Cu7GaSi2 (I4/mmm)

The starting structure is a calculated one from the Alexandria database (agm005869334).

Our DFT code relaxed the cell in r2SCAN, with our DFT code's soft PAW datasets, plane waves to 500 eV, Gaussian smearing of 0.1 eV. A copy was also relaxed with PBEsol (our DFT code) and the machine-learned potential MACE-MPA-0.

Computing times, on virtual CPUs of a shared AMD EPYC server
Method | k-points | One run
r2SCAN (our DFT code) | 8×8×8 | 1.8 min on 1 CPU
r2SCAN (VASP) | 8×8×8 | not given
PBEsol (our DFT code) | 8×8×8 | 72 s on 1 CPU
r2SCAN+SOC (our DFT code) | 8×8×8 | 2.2 min on 2 CPUs
HSE06 (our DFT code) | 8×8×8 | 1.7 min on 12 CPUs
MACE-MPA-0 | n/a | under 1 s on 1 CPU
One run is the wall time to compute the 10-atom cell from scratch, at fixed geometry with those k-points, plus any analysis of its bands, orbitals and charges, which differs between methods.

The density of states is a broadened average over interpolated bands, and can be 20% or more from the value at the Fermi level itself.

The crystal is tetragonal (I4/mmm). Its primitive cell in POSCAR format:
Cu7GaSi2
1.0
3.9897 0 0
0 3.9897 0
-1.9949 1.9949 8.2462
Si Cu Ga
2 7 1
Direct
0.169 0.831 0.3381
0.831 0.169 0.6619
0 0 0
0.25 0.25 0.5
0.75 0.75 0.5
0.0938 0.4062 0.1876
0.9062 0.5938 0.8124
0.5938 0.9062 0.1876
0.4062 0.0938 0.8124
0.5 0.5 0

Property | r2SCAN | PBEsol | MACE-MPA-0
Formation energy (eV/atom) | −0.010 | −0.034 | −0.014
Volume per atom (Å³) | 13.13 | 12.97 | 13.61
Bulk modulus (GPa) | n/a | 138 | 112
Density of states at E_F (states/eV per atom) | 0.28 | 0.29 | n/a
Highest phonon at Γ (cm⁻¹) | n/a | 358 | 325

It has no band gap in r2SCAN. It has none in HSE06 either.

At 0 K, PBEsol finds no imaginary vibration at the zone centre.